Relaxed structures: WPt12Cu3

The amount of Ni in WPt12Cu3 was varied, by putting it in place of one Pt atom (site 5 of 5) in cells of 32 and 16 atoms. In each cell the atoms and the lattice relaxed.

WPt12Cu3 (P4/mmm), relaxed in HSE06:
{"group": "P4/mmm", "cell": {"a": 3.902, "c": 15.305}, "sites": [["Cu", "1b", 0, 0, 0.5], ["Cu", "2g", 0, 0, 0.2535], ["Pt", "1c", 0.5, 0.5, 0], ["Pt", "1d", 0.5, 0.5, 0.5], ["Pt", "2h", 0.5, 0.5, 0.2515], ["Pt", "4i", 0, 0.5, 0.1242], ["Pt", "4i", 0, 0.5, 0.3759], ["W", "1a", 0, 0, 0]]}

Ni substituting for Pt (site 5 of 5) in WPt12Cu3 (P4/mmm), 4.17% Ni, spin-polarized, relaxed in PBEsol:
32
Lattice="-3.8552 3.8835 0 -3.8552 -3.8835 0 3.8552 0 15.2688" pbc="T T T"
W -3.855 0.003 0.015
W 0 -0.003 0.015
Pt -5.779 1.942 0.01
Pt -1.931 1.942 0.01
Pt -3.855 -1.942 1.928
Pt -5.783 0 1.942
Pt -1.928 0 1.942
Pt -3.855 1.942 1.942
Pt -1.973 -1.942 3.888
Cu -3.855 -0.015 3.923
Cu 0 0.015 3.923
Pt -1.882 1.942 3.888
Ni -3.855 -1.942 5.741
Pt -5.783 0 5.745
Pt -1.928 0 5.745
Pt -3.855 1.942 5.74
Pt -1.975 -1.942 7.589
Cu -3.855 -0.008 7.598
Cu 0 0.008 7.598
Pt -1.881 1.942 7.589
Pt 0 -1.942 9.489
Pt -1.928 0 9.499
Pt 1.928 0 9.499
Pt 0 1.942 9.514
Pt -1.92 -1.942 11.413
Cu -3.855 0.001 11.372
Cu 0 -0.001 11.372
Pt -1.935 1.942 11.413
Pt 0 1.942 13.348
Pt 0 -1.942 13.359
Pt -1.928 0 13.356
Pt 1.928 0 13.356

Ni substituting for Pt (site 5 of 5) in WPt12Cu3 (P4/mmm), 8.33% Ni, spin-polarized, relaxed in PBEsol:
16
Lattice="3.8276 0 0 0 3.8898 0 0 0 15.2141" pbc="T T T"
W 0 0 0.027
Pt 1.914 1.945 0.024
Pt 1.914 0 1.966
Pt 0 1.945 1.954
Pt 1.914 1.945 3.918
Cu 0 0 3.952
Pt 1.914 0 5.725
Ni 0 1.945 5.718
Cu 0 0 7.534
Pt 1.914 1.945 7.518
Pt 1.914 0 9.439
Pt 0 1.945 9.441
Cu 0 0 11.315
Pt 1.914 1.945 11.357
Pt 1.914 0 13.308
Pt 0 1.945 13.302

Ni substituting for Pt (site 5 of 5) in WPt12Cu3 (P4/mmm), 8.33% Ni, spin-polarized, relaxed in HSE06 (doubtful):
16
Lattice="3.8455 0 0 0 3.9248 0 0 0 15.2932" pbc="T T T"
W 0 0 0.029
Pt 1.923 0 1.943
Pt 0 1.962 1.914
Cu 0 0 3.922
Pt 1.923 1.962 3.92
Ni 0 1.962 5.734
Pt 1.923 0 5.754
Cu 0 0 7.619
Pt 1.923 1.962 7.56
Pt 1.923 0 9.505
Pt 0 1.962 9.535
Cu 0 0 11.395
Pt 1.923 1.962 11.45
Pt 1.923 0 13.409
Pt 0 1.962 13.376
Pt 1.923 1.962 15.281
